Relaxed structures: Zr2N2O

The outermost plane of O on both faces of a (001) film of Zr2N2O was replaced by S or Se. The film has 20 atoms in its cell. They relaxed, at the in-plane lattice that an earlier step gave it.

A (001) film of Zr2N2O, about 8 Å thick (on the ordered crystal's own axes), relaxed in PBEsol (VASP):
20
Lattice="8.4728 0 0 0 3.1085 0 0 0 20.4194" pbc="T T F"
O 2.162 0.777 6.363
Zr 0.202 0.777 6.82
N 4.827 2.331 6.802
N 7.395 2.331 6.915
Zr 3.059 2.331 7.525
Zr 5.802 0.777 7.801
N 0.62 0.777 8.774
N 3.755 0.777 8.904
O 6.213 2.331 9.4
Zr 8.329 2.331 9.891
Zr 4.092 2.331 10.528
O 1.976 2.331 11.019
N 7.992 0.777 11.516
N 4.857 0.777 11.646
Zr 1.565 0.777 12.618
Zr 7.295 2.331 12.894
N 3.159 2.331 13.504
Zr 4.439 0.777 13.599
N 0.591 2.331 13.618
O 6.398 0.777 14.056

A (001) film of Zr2N2O, about 8 Å thick (on the ordered crystal's own axes), with S for the outermost O, relaxed in PBEsol (VASP):
20
Lattice="8.4728 0 0 0 3.1085 0 0 0 20.6919" pbc="T T F"
S 2.314 0.777 5.87
Zr 0.127 0.777 6.881
N 4.619 2.331 7.276
N 7.403 2.331 7.475
Zr 5.638 0.777 8.158
Zr 2.816 2.331 8.181
N 1.055 0.777 8.663
N 3.8 0.777 9.427
O 6.187 2.331 9.771
Zr 8.405 2.331 9.769
O 1.95 2.331 10.921
Zr 4.169 2.331 10.923
N 8.036 0.777 11.265
N 5.291 0.777 12.029
Zr 1.402 0.777 12.534
Zr 7.052 2.331 12.511
N 3.167 2.331 13.217
N 0.383 2.331 13.416
Zr 4.363 0.777 13.811
S 6.551 0.777 14.822

A (001) film of Zr2N2O, about 8 Å thick (on the ordered crystal's own axes), with Se for the outermost O, relaxed in PBEsol (VASP):
20
Lattice="8.4728 0 0 0 3.1085 0 0 0 20.6919" pbc="T T F"
Se 2.316 0.777 5.591
Zr 0.114 0.777 6.866
N 4.599 2.331 7.296
N 7.392 2.331 7.481
Zr 5.637 0.777 8.179
Zr 2.823 2.331 8.237
N 1.088 0.777 8.613
N 3.806 0.777 9.465
O 6.17 2.331 9.786
Zr 8.419 2.331 9.751
O 1.934 2.331 10.906
Zr 4.183 2.331 10.94
N 8.042 0.777 11.227
N 5.324 0.777 12.079
Zr 1.4 0.777 12.513
Zr 7.059 2.331 12.455
N 3.156 2.331 13.211
N 0.363 2.331 13.396
Zr 4.351 0.777 13.826
Se 6.552 0.777 15.101
